Computed properties of Ti3GeO (Cmcm)

This crystal was modelled from Zr3GeO (Cmcm) by replacing Zr by Ti.

How was it computed?
The geometry is from r2SCAN (VASP, 520 eV cutoff) under symmetry constraints. Values from PBEsol (VASP) and the machine-learned potential SevenNet-l3i5 follow a separate relaxation.

Computing times, on virtual CPUs of a shared Intel Xeon server
Method | k-points | One run
r2SCAN (VASP) | 9×9×4 | not given
r2SCAN (GPAW) | 9×9×4 | 15 min on 8 CPUs
PBEsol (VASP) | 9×9×4 | not given
SevenNet-l3i5 | n/a | under 1 s on 1 CPU
PBEsol+DMFT (w2dynamics) | 12×12×4 | not given
One run is the wall time to compute the 10-atom cell from scratch, at fixed geometry with those k-points, plus any analysis of its bands, orbitals and charges, which differs between methods. DMFT's k-points and times are for primitive cells, which can have fewer atoms, and one run covers its bands and all the iterations of its loop.

The density of states is a broadened average over interpolated bands, and can be 20% or more from the value at the Fermi level itself.

What does the calculation predict?
Formation energy (eV/atom): r2SCAN gives −1.560, PBEsol gives −1.547, SevenNet-l3i5 gives −1.441
Volume per atom (Å³): r2SCAN gives 13.37, PBEsol gives 13.04, SevenNet-l3i5 gives 13.30
Bulk modulus (GPa): SevenNet-l3i5 gives 169
Density of states at E_F (states/eV per atom): r2SCAN gives 0.47, PBEsol gives 0.57

It has no band gap in r2SCAN, and the states at the Fermi level are mainly Ti d. Dynamical mean-field theory (PBEsol+DMFT in w2dynamics; U = 4.6 eV and J = 0.57 eV on Ti d; a static U of 8 eV on O p) describes the paramagnet at 600 K. Such results depend on U and J, and some true Mott insulators stay metals. The paramagnet is a Fermi liquid. It has a mass enhancement of 1.2 and no large unscreened d moment.

What is known of its stability?
At 0 K, SevenNet-l3i5 finds a vibration that is very soft or unstable.

Where are the atoms?
The crystal is orthorhombic (Cmcm). Its primitive cell in fractional coordinates:
a, b, c = 5.418, 5.418, 8.003 Å; α, β, γ = 90°, 90°, 145.29°
O 0 0 0
O 0 0 0.5
Ge 0.2568 0.7432 0.25
Ge 0.7432 0.2568 0.75
Ti 0.9506 0.0494 0.25
Ti 0.0494 0.9506 0.75
Ti 0.6349 0.3651 0.051
Ti 0.3651 0.6349 0.949
Ti 0.3651 0.6349 0.551
Ti 0.6349 0.3651 0.449